Relaxed structures: Co2Ge

One point defect at a time was put into Co2Ge: Ge-on-Co antisite (9-fold site); Co-on-Ge antisite; B interstitial. The perfect cell has 24 atoms. Its lattice was held, and the atoms relaxed.

A neutral Ge-on-Co antisite (9-fold site) in Co2Ge (P4/nmm), 24-atom cell, spin-polarized, relaxed in PBEsol:
{"group": "I4mm", "cell": {"a": 6.983, "c": 11.653}, "sites": [["Co", "2a", 0, 0, 0.6746], ["Co", "4b", 0, 0.5, 0.1637], ["Co", "8c", 0.2355, 0.2355, 0.8389], ["Co", "8d", 0, 0.2467, 0.4917], ["Co", "8d", 0, 0.2565, 0.0081], ["Ge", "2a", 0, 0, 0.1413], ["Ge", "2a", 0, 0, 0.3505], ["Ge", "2a", 0, 0, 0.8733], ["Ge", "4b", 0, 0.5, 0.3616], ["Ge", "8c", 0.2339, 0.2339, 0.6387]]}

A neutral Co-on-Ge antisite in Co2Ge (P4/nmm), 24-atom cell, spin-polarized, relaxed in PBEsol:
{"group": "I4mm", "cell": {"a": 6.983, "c": 11.653}, "sites": [["Co", "2a", 0, 0, 0.1571], ["Co", "2a", 0, 0, 0.3557], ["Co", "2a", 0, 0, 0.6642], ["Co", "4b", 0, 0.5, 0.1632], ["Co", "8c", 0.2496, 0.2496, 0.8406], ["Co", "8d", 0, 0.2443, 0.4954], ["Co", "8d", 0, 0.2524, 0.0016], ["Ge", "2a", 0, 0, 0.8639], ["Ge", "4b", 0, 0.5, 0.3607], ["Ge", "8c", 0.248, 0.248, 0.6402]]}

A neutral B interstitial in Co2Ge (P4/nmm), 24-atom cell, spin-polarized, relaxed in PBEsol:
25
Lattice="0 6.983 0 -6.983 0 0 3.4915 3.4915 5.8264" pbc="T T T"
Co -3.094 0.06 0.02
Co -3.872 3.508 0.089
Co -0.363 6.986 0.12
Co -5.333 1.403 0.171
Co -5.221 5.705 0.252
Ge -0.26 5.083 1.566
Ge -3.238 5.361 1.582
Ge -3.715 1.747 1.681
Ge 0.062 2.135 1.682
Co -2.008 3.357 1.972
Co -5.174 3.937 2.021
Co -1.703 7.589 1.994
Co 0.913 6.986 2.269
Ge -4.257 6.923 3.727
Co -3.476 4.775 3.845
Co 0.375 5.065 3.843
Ge -1.566 6.477 3.981
Co -0.281 8.616 3.968
Co -3.076 8.913 3.968
Ge 1.777 3.055 4.075
Ge -1.451 3.626 4.19
B 0.719 6.944 4.32
Co 1.746 8.234 5.566
Co 1.827 5.632 5.691
Co -2.973 7.069 5.711
